Relaxed structures: YPtBi

One point defect at a time was put into YPtBi: Bi vacancy; Pt-on-Bi antisite. The perfect cell has 24 atoms. Its lattice was held, and the atoms relaxed.

YPtBi (F-43m), relaxed in LDA (VASP):
{"group": "F-43m", "cell": {"a": 6.604}, "sites": [["Bi", "4a", 0, 0, 0], ["Pt", "4c", 0.25, 0.25, 0.25], ["Y", "4b", 0, 0, 0.5]]}

YPtBi (F-43m), relaxed in WC (SIESTA):
{"group": "F-43m", "cell": {"a": 6.677}, "sites": [["Bi", "4a", 0, 0, 0], ["Pt", "4c", 0.25, 0.25, 0.25], ["Y", "4b", 0, 0, 0.5]]}

A neutral Bi vacancy in YPtBi (F-43m), 24-atom cell, relaxed in LDA (VASP):
{"group": "F-43m", "cell": {"a": 13.209}, "sites": [["Bi", "4b", 0, 0, 0.5], ["Bi", "24g", 0.0027, 0.25, 0.25], ["Pt", "16e", 0.1245, 0.1245, 0.3755], ["Pt", "16e", 0.1292, 0.1292, 0.8708], ["Y", "4c", 0.25, 0.25, 0.25], ["Y", "4d", 0.25, 0.25, 0.75], ["Y", "24f", 0, 0, 0.2463]]}

A neutral Bi vacancy in YPtBi (F-43m), 24-atom cell, relaxed in WC (SIESTA):
{"group": "F-43m", "cell": {"a": 13.353}, "sites": [["Bi", "4b", 0, 0, 0.5], ["Bi", "24g", 0.0027, 0.25, 0.25], ["Pt", "16e", 0.1245, 0.1245, 0.3755], ["Pt", "16e", 0.1285, 0.1285, 0.8715], ["Y", "4c", 0.25, 0.25, 0.25], ["Y", "4d", 0.25, 0.25, 0.75], ["Y", "24f", 0, 0, 0.2459]]}

A neutral Pt-on-Bi antisite in YPtBi (F-43m), 24-atom cell, relaxed in LDA (VASP):
{"group": "F-43m", "cell": {"a": 13.209}, "sites": [["Bi", "4b", 0, 0, 0.5], ["Bi", "24g", 0.0021, 0.25, 0.25], ["Pt", "4a", 0, 0, 0], ["Pt", "16e", 0.1246, 0.1246, 0.3754], ["Pt", "16e", 0.1282, 0.1282, 0.8718], ["Y", "4c", 0.25, 0.25, 0.25], ["Y", "4d", 0.25, 0.25, 0.75], ["Y", "24f", 0, 0, 0.241]]}

A neutral Pt-on-Bi antisite in YPtBi (F-43m), 24-atom cell, relaxed in WC (SIESTA):
{"group": "F-43m", "cell": {"a": 13.353}, "sites": [["Bi", "4b", 0, 0, 0.5], ["Bi", "24g", 0.002, 0.25, 0.25], ["Pt", "4a", 0, 0, 0], ["Pt", "16e", 0.1246, 0.1246, 0.3754], ["Pt", "16e", 0.1275, 0.1275, 0.8725], ["Y", "4c", 0.25, 0.25, 0.25], ["Y", "4d", 0.25, 0.25, 0.75], ["Y", "24f", 0, 0, 0.2404]]}
